Crystal record: Sc3GeN2 (P63/mmc)

The starting structure is a calculated one from the Open Quantum Materials Database.

Structure relaxed by r2SCAN in the program VASP. Relaxed separately: PBEsol (VASP) and the machine-learned potential PET-MAD-S 1.6.

Computing times, on virtual CPUs of a shared Intel Xeon server
Method | k-points | One run
r2SCAN (VASP) | 11×11×2 | not given
r2SCAN (GPAW) | 11×11×2 | 47 min on 8 CPUs
PBEsol (VASP) | 11×11×2 | not given
SCAN+rVV10 (VASP) | 11×11×2 | not given
PET-MAD-S 1.6 | n/a | under 1 s on 1 CPU
One run is the wall time to compute the 12-atom cell from scratch, at fixed geometry with those k-points, plus any analysis of its bands, orbitals and charges, which differs between methods.

The density of states is a broadened average over interpolated bands, and can be 20% or more from the value at the Fermi level itself. The k-mesh alone can make changes of about 3% in the density of states, so its trend here is hardly resolved.

The crystal is hexagonal (P63/mmc). Its primitive cell in extended XYZ format, in Å:
12
Lattice="3.2271 0 0 -1.6135 2.7947 0 0 0 18.7198" pbc="T T T"
N 0 1.863 10.695
N 1.614 0.932 8.024
N 1.614 0.932 1.335
N 0 1.863 17.384
Sc 0 0 0
Sc 0 0 9.36
Sc 0 1.863 2.499
Sc 1.614 0.932 16.221
Sc 1.614 0.932 11.858
Sc 0 1.863 6.861
Ge 0 0 4.68
Ge 0 0 14.04

Formation energy (eV/atom): r2SCAN gives −1.733, PBEsol gives −1.686, PET-MAD-S 1.6 gives −1.725
Volume per atom (Å³): r2SCAN gives 14.07, PBEsol gives 13.72, PET-MAD-S 1.6 gives 13.86
Bulk modulus (GPa): PET-MAD-S 1.6 gives 146
Density of states within 0.4 eV of E_F (states/eV per atom): r2SCAN gives 0.20, PBEsol gives 0.21

It has no band gap in r2SCAN, and the states at the Fermi level are mainly Sc d.

At 0 K, PET-MAD-S 1.6 finds no imaginary vibration in a supercell of 48 atoms.